Relaxed structures: WMoGeSi3

One point defect at a time was put into WMoGeSi3: Si vacancy (next to 1 Ge, 4 Mo, 4 Si and 1 W); Si vacancy (next to 1 Mo, 5 Si and 4 W); Si vacancy (next to 4 Ge, 1 Mo, 1 Si and 4 W). The perfect cell has 48 atoms. Its lattice was held, and the atoms relaxed.

A neutral Si vacancy (next to 1 Ge, 4 Mo, 4 Si and 1 W) in WMoGeSi3 (P4/mmm), 48-atom cell, relaxed in r2SCAN:
{"group": "I4mm", "cell": {"a": 6.47, "c": 31.635}, "sites": [["Ge", "2a", 0, 0, 0.0842], ["Ge", "2a", 0, 0, 0.4156], ["Ge", "2a", 0, 0, 0.5901], ["Ge", "2a", 0, 0, 0.9153], ["Ge", "4b", 0, 0.5, 0.0846], ["Ge", "4b", 0, 0.5, 0.4153], ["Mo", "8c", 0.2431, 0.2431, 0.1261], ["Mo", "8c", 0.2496, 0.2496, 0.3732], ["Si", "2a", 0, 0, 0.1686], ["Si", "2a", 0, 0, 0.3322], ["Si", "2a", 0, 0, 0.8319], ["Si", "4b", 0, 0.5, 0.1674], ["Si", "4b", 0, 0.5, 0.3323], ["Si", "8c", 0.2418, 0.2418, 0.7078], ["Si", "8c", 0.2477, 0.2477, 0.5411], ["Si", "8c", 0.2488, 0.2488, 0.2905], ["Si", "8c", 0.2495, 0.2495, 0.9597], ["W", "2a", 0, 0, 0.2498], ["W", "2a", 0, 0, 0.5006], ["W", "2a", 0, 0, 0.7516], ["W", "2a", 0, 0, 0.9998], ["W", "4b", 0, 0.5, 0.2504], ["W", "4b", 0, 0.5, 0.4995]]}

A neutral Si vacancy (next to 1 Ge, 4 Mo, 4 Si and 1 W) in WMoGeSi3 (P4/mmm), 48-atom cell, relaxed in PBEsol:
{"group": "I4mm", "cell": {"a": 6.444, "c": 31.661}, "sites": [["Ge", "2a", 0, 0, 0.0842], ["Ge", "2a", 0, 0, 0.4156], ["Ge", "2a", 0, 0, 0.5902], ["Ge", "2a", 0, 0, 0.9153], ["Ge", "4b", 0, 0.5, 0.0846], ["Ge", "4b", 0, 0.5, 0.4154], ["Mo", "8c", 0.2434, 0.2434, 0.1261], ["Mo", "8c", 0.2496, 0.2496, 0.3732], ["Si", "2a", 0, 0, 0.1687], ["Si", "2a", 0, 0, 0.3323], ["Si", "2a", 0, 0, 0.832], ["Si", "4b", 0, 0.5, 0.1674], ["Si", "4b", 0, 0.5, 0.3323], ["Si", "8c", 0.2404, 0.2404, 0.7075], ["Si", "8c", 0.2475, 0.2475, 0.5413], ["Si", "8c", 0.2486, 0.2486, 0.2905], ["Si", "8c", 0.2495, 0.2495, 0.9596], ["W", "2a", 0, 0, 0.2498], ["W", "2a", 0, 0, 0.5006], ["W", "2a", 0, 0, 0.7517], ["W", "2a", 0, 0, 0.9998], ["W", "4b", 0, 0.5, 0.2503], ["W", "4b", 0, 0.5, 0.4996]]}

A neutral Si vacancy (next to 1 Mo, 5 Si and 4 W) in WMoGeSi3 (P4/mmm), 48-atom cell, relaxed in r2SCAN:
{"group": "I4mm", "cell": {"a": 6.47, "c": 31.635}, "sites": [["Ge", "8c", 0.2484, 0.2484, 0.665], ["Ge", "8c", 0.2496, 0.2496, 0.3348], ["Mo", "2a", 0, 0, 0.1258], ["Mo", "2a", 0, 0, 0.3765], ["Mo", "2a", 0, 0, 0.623], ["Mo", "2a", 0, 0, 0.8773], ["Mo", "4b", 0, 0.5, 0.1235], ["Mo", "4b", 0, 0.5, 0.3763], ["Si", "2a", 0, 0, 0.2088], ["Si", "2a", 0, 0, 0.2904], ["Si", "2a", 0, 0, 0.4587], ["Si", "2a", 0, 0, 0.5422], ["Si", "2a", 0, 0, 0.7094], ["Si", "2a", 0, 0, 0.7907], ["Si", "2a", 0, 0, 0.9635], ["Si", "4b", 0, 0.5, 0.0407], ["Si", "4b", 0, 0.5, 0.2094], ["Si", "4b", 0, 0.5, 0.2906], ["Si", "4b", 0, 0.5, 0.4591], ["Si", "8c", 0.2397, 0.2397, 0.0811], ["Si", "8c", 0.2479, 0.2479, 0.9179], ["W", "8c", 0.244, 0.244, 0.4994], ["W", "8c", 0.2497, 0.2497, 0.7501]]}

A neutral Si vacancy (next to 1 Mo, 5 Si and 4 W) in WMoGeSi3 (P4/mmm), 48-atom cell, relaxed in PBEsol:
{"group": "I4mm", "cell": {"a": 6.444, "c": 31.661}, "sites": [["Ge", "8c", 0.2482, 0.2482, 0.6649], ["Ge", "8c", 0.2496, 0.2496, 0.3348], ["Mo", "2a", 0, 0, 0.1258], ["Mo", "2a", 0, 0, 0.3765], ["Mo", "2a", 0, 0, 0.6231], ["Mo", "2a", 0, 0, 0.8772], ["Mo", "4b", 0, 0.5, 0.1235], ["Mo", "4b", 0, 0.5, 0.3763], ["Si", "2a", 0, 0, 0.2087], ["Si", "2a", 0, 0, 0.2906], ["Si", "2a", 0, 0, 0.4587], ["Si", "2a", 0, 0, 0.5425], ["Si", "2a", 0, 0, 0.7093], ["Si", "2a", 0, 0, 0.7909], ["Si", "2a", 0, 0, 0.9636], ["Si", "4b", 0, 0.5, 0.0409], ["Si", "4b", 0, 0.5, 0.2092], ["Si", "4b", 0, 0.5, 0.2907], ["Si", "4b", 0, 0.5, 0.459], ["Si", "8c", 0.2383, 0.2383, 0.081], ["Si", "8c", 0.2479, 0.2479, 0.9179], ["W", "8c", 0.2443, 0.2443, 0.4995], ["W", "8c", 0.2497, 0.2497, 0.7501]]}

A neutral Si vacancy (next to 4 Ge, 1 Mo, 1 Si and 4 W) in WMoGeSi3 (P4/mmm), 48-atom cell, relaxed in r2SCAN:
{"group": "I4mm", "cell": {"a": 6.47, "c": 31.635}, "sites": [["Ge", "8c", 0.2395, 0.2395, 0.3331], ["Ge", "8c", 0.2475, 0.2475, 0.1656], ["Mo", "2a", 0, 0, 0.123], ["Mo", "2a", 0, 0, 0.3795], ["Mo", "2a", 0, 0, 0.6228], ["Mo", "2a", 0, 0, 0.8763], ["Mo", "4b", 0, 0.5, 0.1226], ["Mo", "4b", 0, 0.5, 0.3774], ["Si", "2a", 0, 0, 0.0411], ["Si", "2a", 0, 0, 0.2157], ["Si", "2a", 0, 0, 0.459], ["Si", "2a", 0, 0, 0.5408], ["Si", "2a", 0, 0, 0.7091], ["Si", "2a", 0, 0, 0.7922], ["Si", "2a", 0, 0, 0.9589], ["Si", "4b", 0, 0.5, 0.0409], ["Si", "4b", 0, 0.5, 0.2096], ["Si", "4b", 0, 0.5, 0.2904], ["Si", "4b", 0, 0.5, 0.459], ["Si", "8c", 0.2482, 0.2482, 0.9172], ["Si", "8c", 0.2493, 0.2493, 0.5824], ["W", "8c", 0.2441, 0.2441, 0.7494], ["W", "8c", 0.2495, 0.2495, 0.0001]]}

A neutral Si vacancy (next to 4 Ge, 1 Mo, 1 Si and 4 W) in WMoGeSi3 (P4/mmm), 48-atom cell, relaxed in PBEsol:
{"group": "I4mm", "cell": {"a": 6.444, "c": 31.661}, "sites": [["Ge", "8c", 0.2385, 0.2385, 0.333], ["Ge", "8c", 0.2474, 0.2474, 0.1657], ["Mo", "2a", 0, 0, 0.123], ["Mo", "2a", 0, 0, 0.3794], ["Mo", "2a", 0, 0, 0.6229], ["Mo", "2a", 0, 0, 0.8763], ["Mo", "4b", 0, 0.5, 0.1227], ["Mo", "4b", 0, 0.5, 0.3773], ["Si", "2a", 0, 0, 0.0412], ["Si", "2a", 0, 0, 0.2157], ["Si", "2a", 0, 0, 0.4589], ["Si", "2a", 0, 0, 0.541], ["Si", "2a", 0, 0, 0.7091], ["Si", "2a", 0, 0, 0.7925], ["Si", "2a", 0, 0, 0.9588], ["Si", "4b", 0, 0.5, 0.041], ["Si", "4b", 0, 0.5, 0.2095], ["Si", "4b", 0, 0.5, 0.2905], ["Si", "4b", 0, 0.5, 0.4588], ["Si", "8c", 0.2481, 0.2481, 0.9171], ["Si", "8c", 0.2493, 0.2493, 0.5825], ["W", "8c", 0.2443, 0.2443, 0.7494], ["W", "8c", 0.2495, 0.2495, 0.0001]]}
